Computed properties of Cs2LiMnI6 (P-3m1)

The starting structure is a calculated one from the Alexandria database (agm004932611).

How was it computed?
We optimised the atoms and lattice with plane-wave r2SCAN in VASP, keeping the symmetry. For comparison we relaxed it with PBEsol (Quantum ESPRESSO), the machine-learned potential PET-OMat-S and BEEF-vdW (VASP).

Computing times, on virtual CPUs of a shared Intel Xeon server
Method | k-points | One run
r2SCAN (VASP) | 5×5×5 | not given
r2SCAN (GPAW) | 5×5×5 | 9.1 min on 8 CPUs
PBEsol (Quantum ESPRESSO) | 5×5×5 | not given
BEEF-vdW (VASP) | 5×5×5 | not given
HSEsol (VASP) | 3×3×3 | not given
PET-OMat-S | n/a | under 1 s on 1 CPU
PBEsol+DMFT (w2dynamics) | 6×6×6 | not given
One run is the wall time to compute the 10-atom cell from scratch, at fixed geometry with those k-points, plus any analysis of its bands, orbitals and charges, which differs between methods. DMFT's k-points and times are for primitive cells, which can have fewer atoms, and one run covers its bands and all the iterations of its loop.

The formation energy's elemental references include the I2 molecule and antiferromagnetic fcc Mn. BEEF-vdW is a GGA with nonlocal correlation for dispersion forces, fitted with surface chemistry in mind. The density of states is a broadened average over interpolated bands, and can be 20% or more from the value at the Fermi level itself. The spins were started parallel, and another order may lie lower.

What does the calculation predict?
Method | Formation energy (eV/atom) | Spin moment per atom (μB) | Volume per atom (Å³) | Density of states at E_F (states/eV per atom)
r2SCAN | −1.397 | 0.40 | 40.14 | 0.29
PBEsol | −1.208 | 0.40 | 37.15 | 0.25
PET-OMat-S | −1.156 | n/a | 41.52 | n/a
BEEF-vdW | −1.257 | 0.40 | 42.57 | 0.35

It has no band gap in r2SCAN, and the states at the Fermi level are mainly I p and Mn d. The hybrid HSE06 in the program VASP has no result, as it failed a test of convergence. Dynamical mean-field theory (PBEsol+DMFT in w2dynamics; U = 6.8 eV and J = 0.76 eV on Mn d; a static U of 3 eV on I p) describes the paramagnet at 600 K. Such results depend on U and J, and some true Mott insulators stay metals. The paramagnet is a bad metal, in which d electrons of Mn scatter too strongly to form quasiparticles, so it has no mass enhancement. It has unscreened d moments of up to 4.4 μB.

What is known of its stability?
At 0 K, PET-OMat-S finds a vibration that is very soft or unstable.

Where are the atoms?
The crystal is trigonal (P-3m1). Its primitive cell in extended XYZ format, in Å:
10
Lattice="8.1235 0 0 -4.0617 7.0351 0 0 0 7.0232" pbc="T T T"
Li 0 0 0
Mn 0 0 3.512
I -2.076 5.889 5.159
I 6.138 1.147 1.864
I 0 2.293 5.159
I 4.062 4.742 1.864
I 2.076 5.889 5.159
I 1.986 1.147 1.864
Cs 0 4.69 1.843
Cs 4.062 2.345 5.18